Relaxed structures: Hf2NbTe6

One point defect at a time was put into a sheet of Hf2NbTe6: Te vacancy (next to 1 Hf and 2 Nb); Te vacancy (next to 3 Hf). The perfect cell has 27 atoms. Its lattice was held, and the atoms relaxed.

A sheet of Hf2NbTe6, relaxed in r2SCAN:
27
Lattice="-5.8367 10.1292 0 -5.8367 -10.1292 0 0 0 16.6591" pbc="T T F"
Te -5.837 -7.922 6.549
Te -7.782 2.207 6.549
Te -3.891 2.207 6.549
Te -7.782 -4.502 6.555
Te -3.891 -4.502 6.555
Te -9.728 -1.079 6.57
Te -5.837 -1.079 6.57
Te -1.946 -1.079 6.57
Te -5.837 5.628 6.555
Hf -9.728 -3.335 8.328
Hf -5.837 -3.335 8.328
Hf -1.946 -3.335 8.328
Nb -7.782 0 8.33
Nb -3.891 0 8.33
Nb 0 0 8.33
Hf -9.728 3.335 8.331
Hf -5.837 3.335 8.331
Hf -1.946 3.335 8.331
Te -5.837 -5.628 10.104
Te -7.782 -2.207 10.11
Te -3.891 -2.207 10.11
Te -9.728 1.079 10.089
Te -5.837 1.079 10.089
Te -1.946 1.079 10.089
Te -7.782 4.502 10.104
Te -3.891 4.502 10.104
Te -5.837 7.922 10.11

A sheet of Hf2NbTe6, relaxed in PBEsol:
27
Lattice="-5.6706 9.8265 0 -5.6706 -9.8265 0 0 0 16.6591" pbc="T T F"
Te -5.671 -7.687 6.515
Te -7.561 -4.364 6.514
Te -3.78 -4.364 6.514
Te -9.451 -1.05 6.543
Te -5.671 -1.05 6.543
Te -1.89 -1.05 6.543
Te -7.561 2.139 6.515
Te -3.78 2.139 6.515
Te -5.671 5.462 6.514
Hf -9.451 -3.241 8.334
Hf -5.671 -3.241 8.334
Hf -1.89 -3.241 8.334
Nb -7.561 0 8.33
Nb -3.78 0 8.33
Nb 0 0 8.33
Hf -9.451 3.241 8.325
Hf -5.671 3.241 8.325
Hf -1.89 3.241 8.325
Te -5.671 -5.462 10.145
Te -7.561 -2.139 10.145
Te -3.78 -2.139 10.145
Te -9.451 1.05 10.117
Te -5.671 1.05 10.117
Te -1.89 1.05 10.117
Te -7.561 4.364 10.145
Te -3.78 4.364 10.145
Te -5.671 7.687 10.145

A sheet of Hf2NbTe6, relaxed in r2SCAN+D3(BJ)-ATM:
27
Lattice="-5.8049 10.0635 0 -5.8049 -10.0635 0 0 0 16.6591" pbc="T T F"
Te -5.805 -7.869 6.543
Te -7.74 -4.471 6.547
Te -3.87 -4.471 6.547
Te -7.74 2.194 6.543
Te -3.87 2.194 6.543
Te -5.805 5.593 6.547
Te -9.675 -1.074 6.565
Te -5.805 -1.074 6.565
Te -1.935 -1.074 6.565
Hf -9.675 -3.315 8.329
Hf -5.805 -3.315 8.329
Hf -1.935 -3.315 8.329
Nb -7.74 0 8.33
Nb -3.87 0 8.33
Nb 0 0 8.33
Hf -9.675 3.315 8.33
Hf -5.805 3.315 8.33
Hf -1.935 3.315 8.33
Te -5.805 -5.593 10.112
Te -7.74 -2.194 10.116
Te -3.87 -2.194 10.116
Te -9.675 1.074 10.094
Te -5.805 1.074 10.094
Te -1.935 1.074 10.094
Te -7.74 4.471 10.112
Te -3.87 4.471 10.112
Te -5.805 7.869 10.116

A neutral Te vacancy (next to 1 Hf and 2 Nb) in a sheet of Hf2NbTe6, 27-atom cell, relaxed in r2SCAN:
26
Lattice="-5.8367 10.1292 0 -5.8367 -10.1292 0 0 0 16.6591" pbc="T T F"
Te -5.837 -7.898 6.522
Te -9.77 -1.059 6.548
Te -1.903 -1.059 6.548
Te -7.799 2.136 6.54
Te -3.874 2.136 6.54
Te -5.837 5.632 6.519
Te -7.758 -4.478 6.554
Te -3.915 -4.478 6.554
Nb -5.837 -10.042 8.344
Hf -9.735 3.304 8.301
Hf -5.837 3.32 8.297
Hf -1.938 3.304 8.301
Hf -7.755 6.783 8.313
Hf -3.918 6.783 8.313
Hf -5.837 -3.706 8.469
Nb -8.272 0.173 8.466
Nb -3.401 0.173 8.466
Te -5.837 0.955 9.828
Te -7.741 -2.147 9.949
Te -3.932 -2.147 9.949
Te -7.776 4.488 10.07
Te -3.898 4.488 10.07
Te -5.837 7.915 10.103
Te -5.837 -5.748 10.235
Te -9.891 1.188 10.284
Te -1.783 1.188 10.284

A neutral Te vacancy (next to 1 Hf and 2 Nb) in a sheet of Hf2NbTe6, 27-atom cell, relaxed in PBEsol:
26
Lattice="-5.6706 9.8265 0 -5.6706 -9.8265 0 0 0 16.6591" pbc="T T F"
Te -5.671 -7.652 6.498
Te -7.546 -4.363 6.496
Te -3.795 -4.363 6.496
Te -9.501 -1.002 6.515
Te -1.84 -1.002 6.515
Te -7.586 2.076 6.486
Te -3.755 2.076 6.486
Te -5.671 5.462 6.497
Hf -9.452 -3.23 8.295
Hf -1.89 -3.23 8.295
Hf -9.467 3.197 8.324
Hf -5.671 3.179 8.271
Hf -1.874 3.197 8.324
Nb -5.671 -9.731 8.358
Hf -5.671 -3.617 8.445
Nb -8.014 0.179 8.46
Nb -3.327 0.179 8.46
Te -5.671 0.939 9.916
Te -7.509 -2.084 9.994
Te -3.833 -2.084 9.994
Te -7.542 4.365 10.094
Te -3.799 4.365 10.094
Te -5.671 7.676 10.119
Te -5.671 -5.586 10.285
Te -9.598 1.135 10.326
Te -1.744 1.135 10.326

A neutral Te vacancy (next to 1 Hf and 2 Nb) in a sheet of Hf2NbTe6, 27-atom cell, relaxed in r2SCAN+D3(BJ)-ATM:
26
Lattice="-5.8049 10.0635 0 -5.8049 -10.0635 0 0 0 16.6591" pbc="T T F"
Te -5.805 -7.845 6.516
Te -7.716 -4.445 6.545
Te -3.894 -4.445 6.545
Te -9.715 -1.052 6.542
Te -1.895 -1.052 6.542
Te -7.752 2.12 6.53
Te -3.858 2.12 6.53
Te -5.805 5.595 6.517
Nb -5.805 -9.979 8.345
Hf -9.68 3.282 8.3
Hf -5.805 3.295 8.295
Hf -1.93 3.282 8.3
Hf -7.716 6.74 8.314
Hf -3.894 6.74 8.314
Hf -5.805 -3.673 8.464
Nb -8.22 0.171 8.464
Nb -3.39 0.171 8.464
Te -5.805 0.95 9.841
Te -7.701 -2.135 9.963
Te -3.909 -2.135 9.963
Te -7.733 4.457 10.076
Te -3.876 4.457 10.076
Te -5.805 7.864 10.11
Te -5.805 -5.71 10.234
Te -9.833 1.179 10.288
Te -1.777 1.179 10.288

A neutral Te vacancy (next to 3 Hf) in a sheet of Hf2NbTe6, 27-atom cell, relaxed in r2SCAN:
26
Lattice="-5.8367 10.1292 0 -5.8367 -10.1292 0 0 0 16.6591" pbc="T T F"
Te -5.837 -0.972 6.226
Te -7.646 2.152 6.455
Te -4.027 2.152 6.455
Te -5.837 -7.877 6.648
Te -5.837 5.61 6.625
Te -7.7 -4.525 6.675
Te -3.974 -4.525 6.675
Te -9.663 -1.05 6.654
Te -2.011 -1.05 6.654
Hf -5.837 -2.877 8.139
Hf -9.482 3.106 8.185
Hf -2.191 3.106 8.185
Hf -9.643 -3.372 8.346
Hf -2.031 -3.372 8.346
Nb -5.837 9.944 8.307
Nb -7.36 0.044 8.38
Nb -4.313 0.044 8.38
Hf -5.837 3.35 8.395
Te -9.683 1.093 10.046
Te -1.99 1.093 10.046
Te -7.74 -2.197 10.124
Te -3.933 -2.197 10.124
Te -7.846 4.487 10.116
Te -3.827 4.487 10.116
Te -5.837 7.93 10.125
Te -5.837 1.178 10.331

A neutral Te vacancy (next to 3 Hf) in a sheet of Hf2NbTe6, 27-atom cell, relaxed in PBEsol:
26
Lattice="-5.6706 9.8265 0 -5.6706 -9.8265 0 0 0 16.6591" pbc="T T F"
Te -5.671 -0.885 6.222
Te -7.442 2.09 6.392
Te -3.9 2.09 6.392
Te -5.671 -7.651 6.617
Te -7.485 -4.394 6.636
Te -3.856 -4.394 6.636
Te -9.413 -1.043 6.61
Te -1.928 -1.043 6.61
Te -5.671 5.458 6.59
Hf -5.671 -2.78 8.137
Hf -9.203 3.003 8.205
Hf -2.138 3.003 8.205
Nb -7.295 0.048 8.335
Nb -4.047 0.048 8.335
Hf -9.356 -3.26 8.379
Hf -1.985 -3.26 8.379
Hf -5.671 3.251 8.368
Nb -5.671 9.709 8.358
Te -9.398 1.046 10.119
Te -1.944 1.046 10.119
Te -7.512 -2.117 10.177
Te -3.829 -2.117 10.177
Te -7.607 4.335 10.167
Te -3.734 4.335 10.167
Te -5.671 7.681 10.169
Te -5.671 1.089 10.254

A neutral Te vacancy (next to 3 Hf) in a sheet of Hf2NbTe6, 27-atom cell, relaxed in r2SCAN+D3(BJ)-ATM:
26
Lattice="-5.8049 10.0635 0 -5.8049 -10.0635 0 0 0 16.6591" pbc="T T F"
Te -5.805 -0.962 6.225
Te -7.609 2.139 6.451
Te -4.001 2.139 6.451
Te -5.805 -7.826 6.637
Te -9.611 -1.045 6.645
Te -1.998 -1.045 6.645
Te -5.805 5.573 6.618
Te -7.662 -4.494 6.661
Te -3.948 -4.494 6.661
Hf -5.805 -2.864 8.137
Hf -9.437 3.089 8.187
Hf -2.173 3.089 8.187
Hf -9.588 -3.348 8.349
Hf -2.022 -3.348 8.349
Nb -5.805 9.882 8.311
Nb -7.333 0.044 8.379
Nb -4.277 0.044 8.379
Hf -5.805 3.332 8.395
Te -7.697 -2.189 10.133
Te -3.913 -2.189 10.133
Te -9.631 1.088 10.056
Te -1.979 1.088 10.056
Te -7.805 4.457 10.125
Te -3.805 4.457 10.125
Te -5.805 7.879 10.132
Te -5.805 1.162 10.329
